Relaxed structures: Sn2Sb2Te5

The amount of Mg in Sn2Sb2Te5 was varied, by putting it in place of one Sb atom (site 1 of 2) in cells of 36 and 18 atoms. In each cell the atoms and the lattice relaxed.

Sn2Sb2Te5 (R3m), relaxed in rev-vdW-DF2 (VASP):
{"group": "R3m", "cell": {"a": 4.359, "c": 54.607}, "sites": [["Sb", "3a", 0, 0, 0.3076], ["Sb", "3a", 0, 0, 0.9025], ["Sn", "3a", 0, 0, 0.0893], ["Sn", "3a", 0, 0, 0.4959], ["Te", "3a", 0, 0, 0.0048], ["Te", "3a", 0, 0, 0.2038], ["Te", "3a", 0, 0, 0.3931], ["Te", "3a", 0, 0, 0.6038], ["Te", "3a", 0, 0, 0.7991]]}

Mg substituting for Sb (site 1 of 2) in Sn2Sb2Te5 (R3m), 12.5% Mg, relaxed in r2SCAN+rVV10 (VASP):
{"group": "R3m", "cell": {"a": 8.625, "c": 54.806}, "sites": [["Mg", "3a", 0, 0, 0.9038], ["Sb", "3a", 0, 0, 0.3065], ["Sb", "9b", 0.168, 0.3359, 0.2349], ["Sb", "9b", 0.1684, 0.3368, 0.6393], ["Sn", "3a", 0, 0, 0.0904], ["Sn", "3a", 0, 0, 0.4978], ["Sn", "9b", 0.0004, 0.5002, 0.0902], ["Sn", "9b", 0.0012, 0.5006, 0.4963], ["Te", "3a", 0, 0, 0.0038], ["Te", "3a", 0, 0, 0.2033], ["Te", "3a", 0, 0, 0.3944], ["Te", "3a", 0, 0, 0.6032], ["Te", "3a", 0, 0, 0.7994], ["Te", "9b", 0.0002, 0.5001, 0.3945], ["Te", "9b", 0.0023, 0.5011, 0.0031], ["Te", "9b", 0.0094, 0.5047, 0.6024], ["Te", "9b", 0.1675, 0.335, 0.1334], ["Te", "9b", 0.1718, 0.3436, 0.5384]]}

Mg substituting for Sb (site 1 of 2) in Sn2Sb2Te5 (R3m), 12.5% Mg, relaxed in rev-vdW-DF2 (VASP):
{"group": "R3m", "cell": {"a": 8.664, "c": 54.537}, "sites": [["Mg", "3a", 0, 0, 0.0962], ["Sb", "3a", 0, 0, 0.6932], ["Sb", "9b", 0.0022, 0.5011, 0.0981], ["Sb", "9b", 0.003, 0.5015, 0.6931], ["Sn", "3a", 0, 0, 0.5022], ["Sn", "3a", 0, 0, 0.9101], ["Sn", "9b", 0.167, 0.334, 0.2437], ["Sn", "9b", 0.1673, 0.3345, 0.8373], ["Te", "3a", 0, 0, 0.2014], ["Te", "3a", 0, 0, 0.3963], ["Te", "3a", 0, 0, 0.6069], ["Te", "3a", 0, 0, 0.7968], ["Te", "3a", 0, 0, 0.9948], ["Te", "9b", 0.0001, 0.5, 0.6067], ["Te", "9b", 0.0025, 0.5012, 0.2007], ["Te", "9b", 0.0112, 0.5056, 0.795], ["Te", "9b", 0.1681, 0.3362, 0.3289], ["Te", "9b", 0.1715, 0.3429, 0.7305]]}

Mg substituting for Sb (site 1 of 2) in Sn2Sb2Te5 (R3m), 25% Mg, relaxed in r2SCAN+rVV10 (VASP):
18
Lattice="-4.2959 0 0 2.1479 -3.7203 0 2.1479 -1.2401 36.29" pbc="T T T"
Te 2.148 -3.72 0.023
Sb 0 -2.48 1.696
Te -2.148 -1.24 3.717
Mg 2.148 -3.72 5.384
Te 0 -2.48 6.975
Sn -2.148 -1.24 9.035
Te 2.148 -3.72 10.738
Sn 0 -2.48 13.088
Te -2.148 -1.24 14.715
Te 0 -2.48 17.777
Sb -2.148 -1.24 19.454
Te 2.148 -3.72 21.511
Sb 0 -2.48 23.417
Te -2.148 -1.24 25.178
Sn 2.148 -3.72 27.48
Te 0 -2.48 29.115
Sn -2.148 -1.24 31.527
Te 2.148 -3.72 33.119

Mg substituting for Sb (site 1 of 2) in Sn2Sb2Te5 (R3m), 25% Mg, relaxed in rev-vdW-DF2 (VASP):
18
Lattice="-4.3178 0 0 2.1589 -3.7394 0 2.1589 -1.2465 35.999" pbc="T T T"
Sb 0 -2.493 1.653
Te -2.159 -1.246 3.668
Mg 2.159 -3.739 5.347
Te 0 -2.493 6.906
Sn -2.159 -1.246 8.99
Te 2.159 -3.739 10.728
Sn 0 -2.493 12.992
Te -2.159 -1.246 14.66
Te 0 -2.493 17.531
Sb -2.159 -1.246 19.235
Te 2.159 -3.739 21.308
Sb 0 -2.493 23.206
Te -2.159 -1.246 24.989
Sn 2.159 -3.739 27.264
Te 0 -2.493 28.936
Sn -2.159 -1.246 31.302
Te 2.159 -3.739 32.92
Te -2.159 -1.246 35.955
